Relaxed structures: HfN

One point defect at a time was put into strained HfN: N vacancy; Hf vacancy. The perfect cell has 36 atoms. Its lattice was held, and the atoms relaxed.

HfN (P63/mmc), under +1% of biaxial strain in the (0001) plane, relaxed in PBEsol (VASP):
{"group": "P6_3/mmc", "cell": {"a": 3.155, "c": 5.352}, "sites": [["Hf", "2d", "1/3", "2/3", 0.75], ["N", "2a", 0, 0, 0]]}

A neutral N vacancy in HfN (P63/mmc), under +1% of biaxial strain in the (0001) plane, 36-atom cell, relaxed in PBEsol (VASP):
{"group": "R-3m", "cell": {"a": 9.466, "c": 16.057}, "sites": [["Hf", "18h", 0.1072, 0.5536, 0.583], ["Hf", "18h", 0.1103, 0.5552, 0.2508], ["Hf", "18h", 0.1106, 0.5553, 0.9157], ["N", "3b", 0, 0, 0.5], ["N", "6c", 0, 0, 0.1614], ["N", "6c", 0, 0, 0.3322], ["N", "18f", 0, 0.3359, 0], ["N", "18g", 0, 0.333, 0.5]]}

A neutral Hf vacancy in HfN (P63/mmc), under +1% of biaxial strain in the (0001) plane, 36-atom cell, relaxed in PBEsol (VASP):
{"group": "R3m", "cell": {"a": 9.466, "c": 16.057}, "sites": [["Hf", "3a", 0, 0, 0.0288], ["Hf", "3a", 0, 0, 0.6931], ["Hf", "9b", 0.1082, 0.2164, 0.198], ["Hf", "9b", 0.1086, 0.2172, 0.5254], ["Hf", "9b", 0.1096, 0.2193, 0.8596], ["Hf", "18c", 0.0065, 0.3351, 0.0281], ["N", "9b", 0.216, 0.432, 0.9422], ["N", "9b", 0.2162, 0.4324, 0.1142], ["N", "9b", 0.2203, 0.4406, 0.2791], ["N", "9b", 0.2204, 0.4408, 0.4432], ["N", "9b", 0.2215, 0.443, 0.7773], ["N", "9b", 0.2221, 0.4441, 0.6103]]}
